Relaxed structures: NaInB2C2

In NaInB2C2 at 3 GPa, every Na atom was replaced by Cu, Ag or Au. Each began in the structure of NaInB2C2, and the atoms and the lattice relaxed at 3 GPa within its symmetry.

CuInB2C2 (P-3m1), at 3 GPa, relaxed in PBEsol (GPAW):
{"group": "P-3m1", "cell": {"a": 2.779, "c": 8.847}, "sites": [["B", "2d", "1/3", "2/3", 0.2994], ["C", "2d", "1/3", "2/3", 0.7004], ["Cu", "1b", 0, 0, 0.5], ["In", "1a", 0, 0, 0]]}

AgInB2C2 (P-3m1), at 3 GPa, relaxed in PBEsol (GPAW):
{"group": "P-3m1", "cell": {"a": 2.8, "c": 9.452}, "sites": [["Ag", "1b", 0, 0, 0.5], ["B", "2d", "1/3", "2/3", 0.2774], ["C", "2d", "1/3", "2/3", 0.7244], ["In", "1a", 0, 0, 0]]}

AuInB2C2 (P-3m1), at 3 GPa, relaxed in PBEsol (GPAW):
{"group": "P-3m1", "cell": {"a": 2.792, "c": 9.738}, "sites": [["Au", "1b", 0, 0, 0.5], ["B", "2d", "1/3", "2/3", 0.2646], ["C", "2d", "1/3", "2/3", 0.7399], ["In", "1a", 0, 0, 0]]}
